Relaxed structures: KLaHf2O6

In KLaHf2O6, every La atom was replaced by Sc or Y. Each began in the structure of KLaHf2O6, and the atoms and the lattice relaxed within its symmetry.

KYHf2O6 (Amm2), unstable to distortion according to a learned potential, relaxed in r2SCAN (VASP):
{"group": "Amm2", "cell": {"a": 8.183, "b": 5.706, "c": 5.841}, "sites": [["Hf", "4c", 0.2519, 0, 0.5002], ["K", "2b", 0.5, 0, 0.9986], ["O", "2a", 0, 0, 0.536], ["O", "2b", 0.5, 0, 0.5064], ["O", "8f", 0.2173, 0.2373, 0.774], ["Y", "2a", 0, 0, 0.9205]]}

KYHf2O6 (Amm2), held on the lattice of KLaHf2O6, relaxed in r2SCAN (VASP):
{"group": "Amm2", "cell": {"a": 8.237, "b": 5.768, "c": 5.782}, "sites": [["Hf", "4c", 0.252, 0, 0.5], ["K", "2b", 0.5, 0, 0.9981], ["O", "2a", 0, 0, 0.5349], ["O", "2b", 0.5, 0, 0.5043], ["O", "8f", 0.2169, 0.2366, 0.7746], ["Y", "2a", 0, 0, 0.9221]]}

KYHf2O6 (Amm2), held on the lattice of KLaHf2O6, relaxed in PBEsol (VASP):
{"group": "Amm2", "cell": {"a": 8.221, "b": 5.746, "c": 5.772}, "sites": [["Hf", "4c", 0.2516, 0, 0.4999], ["K", "2b", 0.5, 0, 0.9963], ["O", "2a", 0, 0, 0.5343], ["O", "2b", 0.5, 0, 0.504], ["O", "8f", 0.2161, 0.2349, 0.776], ["Y", "2a", 0, 0, 0.9196]]}
